Relaxed structures: WMoSi4C6

One point defect at a time was put into WMoSi4C6: C vacancy (site 2 of 6); C vacancy (site 5 of 6). The perfect cell has 48 atoms. Its lattice was held, and the atoms relaxed.

A neutral C vacancy (site 2 of 6) in WMoSi4C6 (P3m1), 48-atom cell, relaxed in r2SCAN:
{"group": "P3m1", "cell": {"a": 6.191, "c": 16.17}, "sites": [["C", "1a", 0, 0, 0.8746], ["C", "1b", "1/3", "2/3", 0.2217], ["C", "1b", "1/3", "2/3", 0.5294], ["C", "1c", "2/3", "1/3", 0.0314], ["C", "1c", "2/3", "1/3", 0.7197], ["C", "3d", 0.0016, 0.5008, 0.3745], ["C", "3d", 0.1664, 0.3328, 0.0297], ["C", "3d", 0.1715, 0.3431, 0.7227], ["C", "3d", 0.3239, 0.162, 0.219], ["C", "3d", 0.342, 0.171, 0.5287], ["C", "3d", 0.5007, 0.0014, 0.8755], ["Mo", "1b", "1/3", "2/3", 0.6618], ["Mo", "3d", 0.3211, 0.1605, 0.663], ["Si", "1a", 0, 0, 0.5356], ["Si", "1a", 0, 0, 0.9933], ["Si", "1b", "1/3", "2/3", 0.3378], ["Si", "1c", "2/3", "1/3", 0.837], ["Si", "3d", 0.0013, 0.5007, 0.4935], ["Si", "3d", 0.1675, 0.3349, 0.8398], ["Si", "3d", 0.3419, 0.171, 0.334], ["Si", "3d", 0.5004, 0.0008, 0.9943], ["W", "1c", "2/3", "1/3", 0.1621], ["W", "3d", 0.1701, 0.3403, 0.1603]]}

A neutral C vacancy (site 2 of 6) in WMoSi4C6 (P3m1), 48-atom cell, relaxed in PBEsol:
{"group": "P3m1", "cell": {"a": 6.172, "c": 16.152}, "sites": [["C", "1a", 0, 0, 0.8746], ["C", "1b", "1/3", "2/3", 0.221], ["C", "1b", "1/3", "2/3", 0.5301], ["C", "1c", "2/3", "1/3", 0.0321], ["C", "1c", "2/3", "1/3", 0.7197], ["C", "3d", 0.0019, 0.5009, 0.3748], ["C", "3d", 0.1664, 0.3328, 0.03], ["C", "3d", 0.171, 0.342, 0.7222], ["C", "3d", 0.3235, 0.1618, 0.2195], ["C", "3d", 0.3424, 0.1712, 0.5291], ["C", "3d", 0.5007, 0.0014, 0.8754], ["Mo", "1b", "1/3", "2/3", 0.6612], ["Mo", "3d", 0.3229, 0.1614, 0.6623], ["Si", "1a", 0, 0, 0.5345], ["Si", "1a", 0, 0, 0.9933], ["Si", "1b", "1/3", "2/3", 0.3375], ["Si", "1c", "2/3", "1/3", 0.8371], ["Si", "3d", 0.0018, 0.5009, 0.4935], ["Si", "3d", 0.1673, 0.3346, 0.8395], ["Si", "3d", 0.3402, 0.1701, 0.3347], ["Si", "3d", 0.5006, 0.0012, 0.9943], ["W", "1c", "2/3", "1/3", 0.1623], ["W", "3d", 0.1694, 0.3389, 0.1598]]}

A neutral C vacancy (site 5 of 6) in WMoSi4C6 (P3m1), 48-atom cell, relaxed in r2SCAN:
{"group": "P3m1", "cell": {"a": 6.191, "c": 16.17}, "sites": [["C", "1a", 0, 0, 0.2173], ["C", "1b", "1/3", "2/3", 0.0302], ["C", "1b", "1/3", "2/3", 0.7165], ["C", "1c", "2/3", "1/3", 0.3769], ["C", "1c", "2/3", "1/3", 0.8729], ["C", "3d", 0.0102, 0.5051, 0.2255], ["C", "3d", 0.1637, 0.3274, 0.381], ["C", "3d", 0.1663, 0.3325, 0.8726], ["C", "3d", 0.332, 0.166, 0.0312], ["C", "3d", 0.3386, 0.1693, 0.7163], ["C", "3d", 0.502, 0.0041, 0.5302], ["Mo", "1a", 0, 0, 0.6372], ["Mo", "3d", 0.0005, 0.5002, 0.6605], ["Si", "1a", 0, 0, 0.3394], ["Si", "1b", "1/3", "2/3", 0.837], ["Si", "1c", "2/3", "1/3", 0.4945], ["Si", "1c", "2/3", "1/3", 0.9937], ["Si", "3d", 0.0018, 0.5009, 0.3447], ["Si", "3d", 0.1629, 0.3258, 0.5047], ["Si", "3d", 0.1669, 0.3338, 0.9933], ["Si", "3d", 0.3337, 0.1668, 0.8346], ["W", "1b", "1/3", "2/3", 0.1631], ["W", "3d", 0.3499, 0.175, 0.1635]]}

A neutral C vacancy (site 5 of 6) in WMoSi4C6 (P3m1), 48-atom cell, relaxed in PBEsol:
{"group": "P3m1", "cell": {"a": 6.172, "c": 16.152}, "sites": [["C", "1a", 0, 0, 0.2171], ["C", "1b", "1/3", "2/3", 0.0308], ["C", "1b", "1/3", "2/3", 0.717], ["C", "1c", "2/3", "1/3", 0.3771], ["C", "1c", "2/3", "1/3", 0.8731], ["C", "3d", 0.009, 0.5045, 0.2254], ["C", "3d", 0.1636, 0.3273, 0.381], ["C", "3d", 0.1662, 0.3324, 0.873], ["C", "3d", 0.3308, 0.1654, 0.7161], ["C", "3d", 0.3322, 0.1661, 0.0318], ["C", "3d", 0.5017, 0.0033, 0.5309], ["Mo", "1a", 0, 0, 0.6386], ["Mo", "3d", 0.5002, 0.0005, 0.6605], ["Si", "1a", 0, 0, 0.3386], ["Si", "1b", "1/3", "2/3", 0.8372], ["Si", "1c", "2/3", "1/3", 0.4948], ["Si", "1c", "2/3", "1/3", 0.9936], ["Si", "3d", 0.0017, 0.5009, 0.3443], ["Si", "3d", 0.1627, 0.3254, 0.5037], ["Si", "3d", 0.1669, 0.3338, 0.9934], ["Si", "3d", 0.3338, 0.1669, 0.8346], ["W", "1b", "1/3", "2/3", 0.1627], ["W", "3d", 0.3484, 0.1742, 0.1628]]}
